Relaxed structures: RuCu3Zn4

One point defect at a time was put into RuCu3Zn4: Ru-on-Cu antisite (site 3 of 3); Zn vacancy; Ru-on-Zn antisite. The perfect cell has 32 atoms. Its lattice was held, and the atoms relaxed.

A neutral Ru-on-Cu antisite (site 3 of 3) in RuCu3Zn4 (P4/mmm), 32-atom cell, relaxed in r2SCAN:
{"group": "I4/mmm", "cell": {"a": 7.857, "c": 13.161}, "sites": [["Cu", "2b", 0, 0, 0.5], ["Cu", "4c", 0, 0.5, 0], ["Cu", "4d", 0, 0.5, 0.25], ["Cu", "4e", 0, 0, 0.2459], ["Cu", "8h", 0.2466, 0.2466, 0.5], ["Ru", "2a", 0, 0, 0], ["Ru", "8f", 0.25, 0.25, 0.25], ["Zn", "16n", 0, 0.2489, 0.3752], ["Zn", "16n", 0, 0.2526, 0.1227]]}

A neutral Ru-on-Cu antisite (site 3 of 3) in RuCu3Zn4 (P4/mmm), 32-atom cell, relaxed in PBEsol:
{"group": "I4/mmm", "cell": {"a": 7.753, "c": 13.358}, "sites": [["Cu", "2b", 0, 0, 0.5], ["Cu", "4c", 0, 0.5, 0], ["Cu", "4d", 0, 0.5, 0.25], ["Cu", "4e", 0, 0, 0.2466], ["Cu", "8h", 0.2463, 0.2463, 0.5], ["Ru", "2a", 0, 0, 0], ["Ru", "8f", 0.25, 0.25, 0.25], ["Zn", "16n", 0, 0.2491, 0.3752], ["Zn", "16n", 0, 0.2524, 0.1229]]}

A neutral Zn vacancy in RuCu3Zn4 (P4/mmm), 32-atom cell, relaxed in r2SCAN:
{"group": "Imm2", "cell": {"a": 7.857, "b": 7.857, "c": 13.161}, "sites": [["Cu", "4c", 0.2342, 0.5, 0.7568], ["Cu", "4c", 0.2436, 0.5, 0.9962], ["Cu", "4c", 0.2496, 0, 0.7493], ["Cu", "4c", 0.2496, 0.5, 0.4988], ["Cu", "4d", 0, 0.2526, 0.2503], ["Cu", "4d", 0, 0.2527, 0.7514], ["Ru", "4d", 0, 0.2478, 0.0008], ["Ru", "4d", 0, 0.249, 0.4981], ["Zn", "2a", 0, 0, 0.1298], ["Zn", "2a", 0, 0, 0.3706], ["Zn", "2a", 0, 0, 0.6248], ["Zn", "2a", 0, 0, 0.8723], ["Zn", "2b", 0, 0.5, 0.1241], ["Zn", "2b", 0, 0.5, 0.3729], ["Zn", "2b", 0, 0.5, 0.6255], ["Zn", "8e", 0.2461, 0.2513, 0.8735], ["Zn", "8e", 0.249, 0.2523, 0.6273]]}

A neutral Zn vacancy in RuCu3Zn4 (P4/mmm), 32-atom cell, relaxed in PBEsol:
{"group": "Imm2", "cell": {"a": 7.753, "b": 7.753, "c": 13.358}, "sites": [["Cu", "4c", 0.2361, 0.5, 0.7553], ["Cu", "4c", 0.2436, 0.5, 0.9965], ["Cu", "4c", 0.2493, 0.5, 0.4988], ["Cu", "4c", 0.2493, 0, 0.7498], ["Cu", "4d", 0, 0.2518, 0.2505], ["Cu", "4d", 0, 0.2524, 0.7515], ["Ru", "4d", 0, 0.2484, 0.0009], ["Ru", "4d", 0, 0.2488, 0.4979], ["Zn", "2a", 0, 0, 0.1291], ["Zn", "2a", 0, 0, 0.3708], ["Zn", "2a", 0, 0, 0.6249], ["Zn", "2a", 0, 0, 0.873], ["Zn", "2b", 0, 0.5, 0.1248], ["Zn", "2b", 0, 0.5, 0.3729], ["Zn", "2b", 0, 0.5, 0.6256], ["Zn", "8e", 0.2455, 0.2524, 0.8737], ["Zn", "8e", 0.2488, 0.2516, 0.6271]]}

A neutral Ru-on-Zn antisite in RuCu3Zn4 (P4/mmm), 32-atom cell, relaxed in r2SCAN:
32
Lattice="7.8572 0 0 0 -7.8572 0 -3.9286 -3.9286 -6.5807" pbc="T T T"
Ru 0 -7.838 -6.576
Ru 3.929 -7.804 -6.557
Cu -1.999 -5.893 -6.563
Cu 1.999 -5.893 -6.563
Ru 3.929 -3.981 -6.557
Ru 0 -3.948 -6.576
Ru 3.929 -9.821 -5.036
Zn 0 -9.821 -4.904
Zn -1.992 -7.904 -4.896
Zn 1.992 -7.904 -4.896
Zn 0 -5.893 -4.926
Zn -1.992 -3.882 -4.896
Zn 1.992 -3.882 -4.896
Zn 3.929 -5.893 -4.836
Cu 2.021 -9.821 -3.32
Cu 5.836 -9.821 -3.32
Cu 0 -7.824 -3.322
Cu -1.938 -5.893 -3.267
Cu 1.938 -5.893 -3.267
Cu 0 -3.962 -3.322
Cu 3.929 -7.84 -3.214
Cu 3.929 -3.946 -3.214
Zn 0 -1.964 -1.791
Zn 1.942 -7.883 -1.661
Zn 5.915 -7.883 -1.661
Zn 3.929 -5.893 -1.671
Zn 1.942 -3.903 -1.661
Zn 5.915 -3.903 -1.661
Zn 3.929 -1.964 -1.662
Zn 0 -5.893 -1.629
Cu 2.013 -5.893 -0.066
Cu 5.845 -5.893 -0.066

A neutral Ru-on-Zn antisite in RuCu3Zn4 (P4/mmm), 32-atom cell, relaxed in PBEsol:
32
Lattice="7.7527 0 0 0 -7.7527 0 -3.8763 -3.8763 -6.679" pbc="T T T"
Ru 0 -7.736 -6.674
Ru 3.876 -7.702 -6.659
Cu -1.969 -5.815 -6.658
Cu 1.969 -5.815 -6.658
Ru 0 -3.893 -6.674
Ru 3.876 -3.927 -6.659
Ru 3.876 -9.691 -5.101
Zn 0 -9.691 -4.983
Zn -1.967 -7.798 -4.972
Zn 1.967 -7.798 -4.972
Zn 0 -5.815 -4.997
Zn -1.967 -3.831 -4.972
Zn 1.967 -3.831 -4.972
Zn 3.876 -5.815 -4.919
Cu 1.993 -9.691 -3.372
Cu 5.76 -9.691 -3.372
Cu 0 -7.725 -3.368
Cu 0 -3.904 -3.368
Cu 3.876 -7.735 -3.265
Cu -1.918 -5.815 -3.318
Cu 1.918 -5.815 -3.318
Cu 3.876 -3.894 -3.265
Zn 0 -1.938 -1.805
Zn 1.916 -7.779 -1.684
Zn 5.837 -7.779 -1.684
Zn 0 -5.815 -1.661
Zn 3.876 -5.815 -1.689
Zn 1.916 -3.85 -1.684
Zn 5.837 -3.85 -1.684
Zn 3.876 -1.938 -1.683
Cu 1.975 -5.815 -0.066
Cu 5.778 -5.815 -0.066
